Relaxed structures: LuTaS2Se2

Biaxial strain was applied to a sheet of LuTaS2Se2 in its plane. Positive strain is tensile. Only the atoms relaxed in the strained cells.

A sheet of LuTaS2Se2, unstable to distortion according to a learned potential, relaxed in PBEsol (VASP):
6
Lattice="6.4274 0 0 0 3.6052 0 0 0 16.0702" pbc="T T F"
S 1.942 0 6.508
S 5.487 1.803 6.571
Ta 0.006 0 7.945
Lu 3.206 1.803 7.89
Se 4.428 0 9.556
Se 1.001 1.803 9.563

A sheet of LuTaS2Se2, unstable to distortion according to a learned potential, relaxed in RPBE (GPAW):
6
Lattice="6.6105 0 0 0 3.7227 0 0 0 16.0702" pbc="T T F"
S 1.991 0 6.513
S 5.661 1.861 6.573
Ta 0 0 7.944
Lu 3.291 1.861 7.889
Se 4.568 0 9.547
Se 1.015 1.861 9.565

A sheet of LuTaS2Se2, -0.5% biaxial strain in its plane, relaxed in PBEsol (VASP):
6
Lattice="6.3949 0 0 0 3.5878 0 0 0 16.0702" pbc="T T F"
S 1.933 0 6.499
S 5.455 1.794 6.562
Ta 0.007 0 7.946
Lu 3.191 1.794 7.89
Se 4.403 0 9.567
Se 0.998 1.794 9.57

A sheet of LuTaS2Se2, -0.5% biaxial strain in its plane, relaxed in RPBE (GPAW):
6
Lattice="6.5777 0 0 0 3.704 0 0 0 16.0702" pbc="T T F"
S 1.982 0 6.504
S 5.629 1.852 6.566
Ta 0.001 0 7.945
Lu 3.276 1.852 7.888
Se 4.543 0 9.557
Se 1.013 1.852 9.572

A sheet of LuTaS2Se2, +0.5% biaxial strain in its plane, relaxed in PBEsol (VASP):
6
Lattice="6.4591 0 0 0 3.6239 0 0 0 16.0702" pbc="T T F"
S 1.95 0 6.517
S 5.518 1.812 6.579
Ta 0.004 0 7.945
Lu 3.22 1.812 7.89
Se 4.452 0 9.545
Se 1.003 1.812 9.557

A sheet of LuTaS2Se2, +0.5% biaxial strain in its plane, relaxed in RPBE (GPAW):
6
Lattice="6.6438 0 0 0 3.7413 0 0 0 16.0702" pbc="T T F"
S 2.001 0 6.523
S 5.692 1.871 6.581
Ta 0 0 7.941
Lu 3.306 1.871 7.891
Se 4.594 0 9.537
Se 1.017 1.871 9.559

A sheet of LuTaS2Se2, +1% biaxial strain in its plane, relaxed in PBEsol (VASP):
6
Lattice="6.4913 0 0 0 3.6419 0 0 0 16.0702" pbc="T T F"
S 1.959 0 6.526
S 5.55 1.821 6.588
Ta 0.003 0 7.944
Lu 3.234 1.821 7.891
Se 4.476 0 9.534
Se 1.005 1.821 9.55

A sheet of LuTaS2Se2, +1% biaxial strain in its plane, relaxed in RPBE (GPAW):
6
Lattice="6.6768 0 0 0 3.7599 0 0 0 16.0702" pbc="T T F"
S 2.01 0 6.532
S 5.724 1.88 6.588
Ta 0 0 7.939
Lu 3.321 1.88 7.894
Se 4.619 0 9.527
Se 1.018 1.88 9.553
